SrPt2Au3 (P6/mmm)

The starting structure is a calculated one from the Alexandria database (agm002383480).

How was it computed?
r2SCAN: meta-GGA DFT, gave the structure
HSE06: hybrid DFT, relaxed for itself

Computing times, on virtual CPUs of a shared AMD EPYC server
Method | k-points | One run
r2SCAN | 8×8×8 | 30 s on 1 CPU
r2SCAN+SOC | 8×8×8 | 50 s on 2 CPUs
HSE06 | 7×7×7 | 35 s on 6 CPUs
One run is the wall time to compute the 6-atom cell from scratch, at fixed geometry with those k-points, plus any analysis of its bands, orbitals and charges, which differs between methods.

The plasma energy is the unscreened one, from the bands' slopes on the Fermi surface, which was sampled on a fine grid of its own, and not on the k-mesh. It is not the plasmon's energy, which is shifted by transitions between bands. Among metals that have been measured, Drude fits to optical data mostly come within 10% of such values for simple and noble metals. They are up to about 40% lower for transition metals and their compounds, and lower still for strongly correlated ones. The mean over directions is a root mean square. Spin-orbit coupling can matter with Au and Pt: in tests on metals with 5d elements, it lowered the plasma energy by 5% typically and 17% at most. The product ρλ of resistivity and mean free path follows from the Fermi surface alone, which was sampled on a fine grid of its own, and not on the k-mesh. It assumes one mean free path λ for all electrons, and gives neither ρ nor λ by itself. The smaller it is, the less resistivity a thin film's or wire's surfaces add. As a guide to real films it is rough: among metals that have been measured, fits to resistivity against thickness match it for some, and are larger for most, at times tenfold. The mean over directions is a harmonic one. Spin-orbit coupling can matter with Au and Pt: in tests on W and Pt, it raised ρλ by 10 to 25%. HSE06 tends to make a metal's bands too wide and its moments too large, so a GGA is often nearer to measurement.

Where are the atoms?
The crystal is hexagonal (P6/mmm). Its primitive cell in POSCAR format:
SrPt2Au3
1.0
5.6021 0 0
-2.8011 4.8516 0
0 0 4.4693
Sr Pt Au
1 2 3
Direct
0 0 0
0.3333 0.6667 0
0.6667 0.3333 0
0.5 0 0.5
0.5 0.5 0.5
0 0.5 0.5

What does the calculation predict?
Property | Method and value
Formation energy (eV/atom) | r2SCAN gives −0.482, HSE06 gives −0.472
Volume per atom (Å³) | r2SCAN gives 20.25, HSE06 gives 20.33
Drude plasma energy (mean over directions), in eV | r2SCAN gives 5.08
Resistivity times mean free path, ρλ (mean over directions), in 10⁻¹⁶ Ω m² | r2SCAN gives 16.9

It has no band gap in r2SCAN, and the states at the Fermi level are mainly Pt d and Au d. It has none in HSE06 either.

What is known of its stability?
At 0 K, r2SCAN finds no imaginary vibration at the zone centre, though the machine-learned potential SevenNet-l3i5 finds a vibration that is very soft or unstable.